Relaxed structures: HfW2MoSi8

In HfW2MoSi8, one Si atom in 16 (next to 1 Mo, 5 Si and 4 W) was replaced by Al, Ge or As. All runs used one cell of 24 atoms, in which the atoms and the lattice relaxed.

HfW2MoSi8 (Fmmm), relaxed in r2SCAN:
{"group": "Fmmm", "cell": {"a": 6.472, "b": 6.475, "c": 15.993}, "sites": [["Hf", "4b", 0, 0, 0.5], ["Mo", "4a", 0, 0, 0], ["Si", "8i", 0, 0, 0.1686], ["Si", "8i", 0, 0, 0.3315], ["Si", "16j", 0.25, 0.25, 0.0857], ["W", "8f", 0.25, 0.25, 0.25]]}

HfW2MoSi8 (Fmmm), relaxed in PBEsol:
{"group": "Fmmm", "cell": {"a": 6.45, "b": 6.451, "c": 16.0}, "sites": [["Hf", "4b", 0, 0, 0.5], ["Mo", "4a", 0, 0, 0], ["Si", "8i", 0, 0, 0.1682], ["Si", "8i", 0, 0, 0.3317], ["Si", "16j", 0.25, 0.25, 0.0855], ["W", "8f", 0.25, 0.25, 0.25]]}

Al substituting for Si (next to 1 Mo, 5 Si and 4 W) in HfW2MoSi8 (Fmmm), 1 in 16, relaxed in r2SCAN:
24
Lattice="-4.5785 4.5785 0 -4.5874 -4.5874 0 -2.2937 -2.2937 8.0387" pbc="T T T"
Hf -6.877 -2.298 0.003
Mo -4.583 -0.004 0.005
Si -4.583 -2.29 1.386
Si -6.868 -0.004 1.386
Si -2.298 -0.005 1.386
Si -4.583 2.281 1.386
Al -4.587 -4.587 2.674
Si -6.877 -2.298 2.717
Si -2.294 -2.294 2.716
Si -4.583 -0.004 2.706
W -4.587 -2.262 4.039
W -6.84 -0.008 4.039
W -2.326 -0.001 4.039
W -4.579 2.253 4.039
Si -4.587 -4.587 5.293
Si -6.877 -2.298 5.334
Si -2.294 -2.294 5.331
Si -4.583 -0.004 5.334
Si -6.877 -4.589 6.653
Si -9.167 -2.298 6.653
Si -4.586 -2.298 6.653
Si -6.877 -0.008 6.653
Hf -4.587 -4.587 8.029
Mo -2.294 -2.294 8.008

Al substituting for Si (next to 1 Mo, 5 Si and 4 W) in HfW2MoSi8 (Fmmm), 1 in 16, relaxed in PBEsol:
24
Lattice="-4.5628 4.5628 0 -4.57 -4.57 0 -2.285 -2.285 8.0412" pbc="T T T"
Hf -6.851 -2.289 0.003
Mo -4.566 -0.004 0.005
Si -4.566 -2.28 1.382
Si -6.843 -0.003 1.382
Si -2.29 -0.004 1.382
Si -4.567 2.273 1.382
Al -4.57 -4.57 2.672
Si -6.851 -2.289 2.715
Si -2.285 -2.285 2.714
Si -4.566 -0.004 2.702
W -4.569 -2.253 4.041
W -6.816 -0.007 4.041
W -2.317 -0.001 4.041
W -4.563 2.246 4.041
Si -4.57 -4.57 5.297
Si -6.851 -2.289 5.341
Si -2.285 -2.285 5.337
Si -4.566 -0.004 5.341
Si -6.851 -4.571 6.658
Si -9.134 -2.288 6.658
Si -4.569 -2.289 6.658
Si -6.852 -0.006 6.658
Hf -4.57 -4.57 8.032
Mo -2.285 -2.285 8.011

Ge substituting for Si (next to 1 Mo, 5 Si and 4 W) in HfW2MoSi8 (Fmmm), 1 in 16, relaxed in r2SCAN:
24
Lattice="-4.5884 4.5884 0 -4.5909 -4.5909 0 -2.2955 -2.2955 8.0157" pbc="T T T"
Hf -6.885 -2.297 0.006
Hf -2.295 -2.295 0.003
Si -4.59 -2.264 1.36
Si -6.853 -0.001 1.36
Si -2.327 -0.001 1.36
Si -4.589 2.262 1.36
Ge -4.591 -4.591 2.68
Si -6.885 -2.297 2.708
Si -2.295 -2.295 2.708
Si -4.59 -0.001 2.714
W -4.591 -2.28 4.019
W -6.868 -0.002 4.019
W -2.311 0 4.019
W -4.589 2.277 4.019
Si -4.591 -4.591 5.328
Si -6.885 -2.297 5.315
Si -2.295 -2.295 5.315
Si -4.59 -0.001 5.323
Si -6.886 -4.592 6.642
Si -9.18 -2.298 6.642
Si -4.59 -2.296 6.642
Si -6.884 -0.002 6.642
Mo -6.885 -2.297 8.008
Mo -2.295 -2.295 7.992

Ge substituting for Si (next to 1 Mo, 5 Si and 4 W) in HfW2MoSi8 (Fmmm), 1 in 16, relaxed in PBEsol:
24
Lattice="-4.5727 4.5727 0 -4.5719 -4.5719 0 -2.2859 -2.2859 8.0186" pbc="T T T"
Hf -6.858 -2.285 0.006
Hf -2.286 -2.286 0.003
Si -4.572 -2.256 1.358
Si -6.829 0.001 1.358
Si -2.316 0 1.358
Si -4.573 2.257 1.358
Ge -4.572 -4.572 2.676
Si -6.858 -2.285 2.704
Si -2.286 -2.286 2.705
Si -4.572 0 2.708
W -4.573 -2.27 4.021
W -6.842 0 4.021
W -2.302 0.001 4.021
W -4.572 2.27 4.021
Si -4.572 -4.572 5.332
Si -6.858 -2.285 5.324
Si -2.286 -2.286 5.323
Si -4.572 0 5.33
Si -6.858 -4.572 6.647
Si -9.145 -2.286 6.647
Si -4.572 -2.285 6.647
Si -6.858 0.001 6.647
Mo -6.858 -2.285 8.011
Mo -2.286 -2.286 7.996

As substituting for Si (next to 1 Mo, 5 Si and 4 W) in HfW2MoSi8 (Fmmm), 1 in 16, relaxed in r2SCAN:
24
Lattice="-4.6034 4.6034 0 -4.5887 -4.5887 0 -2.2943 -2.2943 7.9959" pbc="T T T"
Hf -6.89 -2.287 0.008
Hf -2.294 -2.294 0.012
Si -4.592 -2.232 1.337
Si -6.836 0.011 1.337
Si -2.356 0.003 1.337
Si -4.6 2.247 1.337
As -4.589 -4.589 2.687
Si -6.89 -2.287 2.698
Si -2.294 -2.294 2.701
Si -4.596 0.007 2.719
W -6.888 -4.584 4.003
W -9.188 -2.285 4.003
W -4.593 -2.289 4.003
W -6.893 0.01 4.003
Si -6.89 -2.287 5.306
Si -2.294 -2.294 5.307
Si -4.596 0.007 5.315
Si -4.589 -4.589 5.354
Si -6.889 -4.587 6.634
Si -9.19 -2.286 6.634
Si -4.591 -2.288 6.634
Si -6.892 0.013 6.634
Mo -6.89 -2.287 7.981
Mo -2.294 -2.294 7.971

As substituting for Si (next to 1 Mo, 5 Si and 4 W) in HfW2MoSi8 (Fmmm), 1 in 16, relaxed in PBEsol:
24
Lattice="-4.5843 4.5843 0 -4.5718 -4.5718 0 -2.2859 -2.2859 7.9986" pbc="T T T"
Hf -6.864 -2.28 0.008
Hf -2.286 -2.286 0.011
Si -4.575 -2.229 1.338
Si -6.814 0.009 1.338
Si -2.342 0.003 1.338
Si -4.581 2.242 1.338
As -4.572 -4.572 2.682
Si -6.864 -2.28 2.696
Si -2.286 -2.286 2.697
Si -4.578 0.006 2.714
W -6.862 -4.568 4.004
W -9.152 -2.278 4.004
W -4.575 -2.282 4.004
W -6.866 0.009 4.004
Si -6.864 -2.28 5.313
Si -2.286 -2.286 5.314
Si -4.578 0.006 5.319
Si -4.572 -4.572 5.355
Si -6.863 -4.57 6.637
Si -9.155 -2.279 6.637
Si -4.573 -2.28 6.637
Si -6.864 0.011 6.637
Mo -6.864 -2.28 7.984
Mo -2.286 -2.286 7.976
